Relaxed structures: Cs2NaYCl6

In Cs2NaYCl6, every Cl atom was replaced by F or I. Each began in the structure of Cs2NaYCl6, and the atoms and the lattice relaxed within its symmetry.

Cs2NaYCl6 (Fm-3m), relaxed in HSE06 (VASP):
{"group": "Fm-3m", "cell": {"a": 10.833}, "sites": [["Cl", "24e", 0, 0, 0.2575], ["Cs", "8c", 0.25, 0.25, 0.25], ["Na", "4a", 0, 0, 0], ["Y", "4b", 0, 0, 0.5]]}

Cs2NaYF6 (Fm-3m), relaxed in HSE06 (VASP):
{"group": "Fm-3m", "cell": {"a": 9.109}, "sites": [["Cs", "8c", 0.25, 0.25, 0.25], ["F", "24e", 0, 0, 0.2613], ["Na", "4a", 0, 0, 0], ["Y", "4b", 0, 0, 0.5]]}

Cs2NaYI6 (Fm-3m), unstable to distortion according to a learned potential, relaxed in HSE06 (VASP):
{"group": "Fm-3m", "cell": {"a": 12.321}, "sites": [["Cs", "8c", 0.25, 0.25, 0.25], ["I", "24e", 0, 0, 0.2559], ["Na", "4a", 0, 0, 0], ["Y", "4b", 0, 0, 0.5]]}

Cs2NaYI6 (Fm-3m), unstable to distortion according to a learned potential, relaxed in PBEsol (Quantum ESPRESSO):
{"group": "Fm-3m", "cell": {"a": 12.084}, "sites": [["Cs", "8c", 0.25, 0.25, 0.25], ["I", "24e", 0, 0, 0.254], ["Na", "4a", 0, 0, 0], ["Y", "4b", 0, 0, 0.5]]}

Cs2NaYI6 (Fm-3m), unstable to distortion according to a learned potential, relaxed in r2SCAN (VASP):
{"group": "Fm-3m", "cell": {"a": 12.258}, "sites": [["Cs", "8c", 0.25, 0.25, 0.25], ["I", "24e", 0, 0, 0.2543], ["Na", "4a", 0, 0, 0], ["Y", "4b", 0, 0, 0.5]]}
